Relaxed structures: TaS2

A uniaxial stress strained TaS2 along [11-20]. Positive strain is tensile. The atoms and the rest of the lattice relaxed, so that the only stress is the imposed one.

TaS2 (P-3m1), -0.75% uniaxial strain along [11-20], relaxed in r2SCAN+D3(BJ) (VASP):
{"group": "C2/m", "cell": {"a": 5.837, "b": 3.339, "c": 5.93, "beta": 90.22}, "sites": [["S", "4i", 0.1667, 0.5, 0.7434], ["Ta", "2a", 0, 0, 0]]}

TaS2 (P-3m1), -0.75% uniaxial strain along [11-20], relaxed in rev-vdW-DF2 (VASP):
{"group": "C2/m", "cell": {"a": 5.81, "b": 3.325, "c": 5.906, "beta": 90.21}, "sites": [["S", "4i", 0.1666, 0.5, 0.7377], ["Ta", "2a", 0, 0, 0]]}

TaS2 (P-3m1), -1.5% uniaxial strain along [11-20], relaxed in r2SCAN+D3(BJ) (VASP):
{"group": "C2/m", "cell": {"a": 5.849, "b": 3.314, "c": 5.937, "beta": 90.45}, "sites": [["S", "4i", 0.1666, 0.5, 0.743], ["Ta", "2a", 0, 0, 0]]}

TaS2 (P-3m1), -1.5% uniaxial strain along [11-20], relaxed in rev-vdW-DF2 (VASP):
{"group": "C2/m", "cell": {"a": 5.818, "b": 3.3, "c": 5.916, "beta": 90.42}, "sites": [["S", "4i", 0.1667, 0.5, 0.7374], ["Ta", "2a", 0, 0, 0]]}

TaS2 (P-3m1), -2.25% uniaxial strain along [11-20], relaxed in r2SCAN+D3(BJ) (VASP):
{"group": "C2/m", "cell": {"a": 5.861, "b": 3.288, "c": 5.944, "beta": 90.68}, "sites": [["S", "4i", 0.1667, 0.5, 0.7427], ["Ta", "2a", 0, 0, 0]]}

TaS2 (P-3m1), -2.25% uniaxial strain along [11-20], relaxed in rev-vdW-DF2 (VASP):
{"group": "C2/m", "cell": {"a": 5.827, "b": 3.274, "c": 5.925, "beta": 90.64}, "sites": [["S", "4i", 0.1667, 0.5, 0.737], ["Ta", "2a", 0, 0, 0]]}

TaS2 (P-3m1), -2.25% uniaxial strain along [11-20], other dimensions held, relaxed in r2SCAN+D3(BJ) (VASP):
{"group": "C2/m", "cell": {"a": 5.827, "b": 3.288, "c": 5.922, "beta": 90.0}, "sites": [["S", "4i", 0.169, 0.5, 0.7411], ["Ta", "2a", 0, 0, 0]]}

TaS2 (P-3m1), -2.25% uniaxial strain along [11-20], other dimensions held, relaxed in rev-vdW-DF2 (VASP):
{"group": "C2/m", "cell": {"a": 5.802, "b": 3.274, "c": 5.899, "beta": 90.0}, "sites": [["S", "4i", 0.169, 0.5, 0.7355], ["Ta", "2a", 0, 0, 0]]}
